Relaxed structures: In3AsSb2

In In3AsSb2, every As atom was replaced by N or P. Each began in the structure of In3AsSb2, and the atoms and the lattice relaxed within its symmetry.

In3AsSb2 (I-4m2), relaxed in r2SCAN (our DFT code):
{"group": "I-4m2", "cell": {"a": 4.534, "c": 19.208}, "sites": [["As", "2d", 0, 0.5, 0.75], ["In", "2b", 0, 0, 0.5], ["In", "4e", 0, 0, 0.1741], ["Sb", "4f", 0, 0.5, 0.087]]}

In3AsSb2 (I-4m2), relaxed in OFR2 (VASP):
{"group": "I-4m2", "cell": {"a": 4.503, "c": 19.075}, "sites": [["As", "2d", 0, 0.5, 0.75], ["In", "2b", 0, 0, 0.5], ["In", "4e", 0, 0, 0.1741], ["Sb", "4f", 0, 0.5, 0.087]]}

In3AsSb2 (I-4m2), relaxed in HSE06 (our DFT code):
{"group": "I-4m2", "cell": {"a": 4.529, "c": 19.195}, "sites": [["As", "2d", 0, 0.5, 0.75], ["In", "2b", 0, 0, 0.5], ["In", "4e", 0, 0, 0.1739], ["Sb", "4f", 0, 0.5, 0.0869]]}

In3NSb2 (I-4m2), relaxed in r2SCAN (our DFT code):
{"group": "I-4m2", "cell": {"a": 4.271, "c": 17.963}, "sites": [["In", "2b", 0, 0, 0.5], ["In", "4e", 0, 0, 0.1977], ["N", "2d", 0, 0.5, 0.75], ["Sb", "4f", 0, 0.5, 0.0979]]}

In3NSb2 (I-4m2), relaxed in PBEsol (our DFT code):
{"group": "I-4m2", "cell": {"a": 4.208, "c": 18.24}, "sites": [["In", "2b", 0, 0, 0.5], ["In", "4e", 0, 0, 0.1985], ["N", "2d", 0, 0.5, 0.75], ["Sb", "4f", 0, 0.5, 0.0976]]}

In3NSb2 (I-4m2), relaxed in HSE06 (our DFT code):
{"group": "I-4m2", "cell": {"a": 4.265, "c": 17.892}, "sites": [["In", "2b", 0, 0, 0.5], ["In", "4e", 0, 0, 0.1975], ["N", "2d", 0, 0.5, 0.75], ["Sb", "4f", 0, 0.5, 0.0979]]}

In3PSb2 (I-4m2), relaxed in r2SCAN (our DFT code):
{"group": "I-4m2", "cell": {"a": 4.482, "c": 19.02}, "sites": [["In", "2b", 0, 0, 0.5], ["In", "4e", 0, 0, 0.1776], ["P", "2d", 0, 0.5, 0.75], ["Sb", "4f", 0, 0.5, 0.0887]]}

In3PSb2 (I-4m2), relaxed in OFR2 (VASP):
{"group": "I-4m2", "cell": {"a": 4.457, "c": 18.903}, "sites": [["In", "2b", 0, 0, 0.5], ["In", "4e", 0, 0, 0.1774], ["P", "2d", 0, 0.5, 0.75], ["Sb", "4f", 0, 0.5, 0.0886]]}

In3PSb2 (I-4m2), relaxed in HSE06 (our DFT code):
{"group": "I-4m2", "cell": {"a": 4.475, "c": 19.001}, "sites": [["In", "2b", 0, 0, 0.5], ["In", "4e", 0, 0, 0.1774], ["P", "2d", 0, 0.5, 0.75], ["Sb", "4f", 0, 0.5, 0.0886]]}

In3PSb2 (I-4m2), held on the lattice of In3AsSb2, relaxed in r2SCAN (our DFT code):
{"group": "I-4m2", "cell": {"a": 4.538, "c": 19.179}, "sites": [["In", "2b", 0, 0, 0.5], ["In", "4e", 0, 0, 0.1774], ["P", "2d", 0, 0.5, 0.75], ["Sb", "4f", 0, 0.5, 0.0887]]}

In3PSb2 (I-4m2), held on the lattice of In3AsSb2, relaxed in PBEsol (our DFT code):
{"group": "I-4m2", "cell": {"a": 4.518, "c": 19.058}, "sites": [["In", "2b", 0, 0, 0.5], ["In", "4e", 0, 0, 0.1776], ["P", "2d", 0, 0.5, 0.75], ["Sb", "4f", 0, 0.5, 0.0887]]}

In3PSb2 (I-4m2), held on the lattice of In3AsSb2, relaxed in HSE06 (our DFT code):
{"group": "I-4m2", "cell": {"a": 4.532, "c": 19.164}, "sites": [["In", "2b", 0, 0, 0.5], ["In", "4e", 0, 0, 0.1773], ["P", "2d", 0, 0.5, 0.75], ["Sb", "4f", 0, 0.5, 0.0886]]}
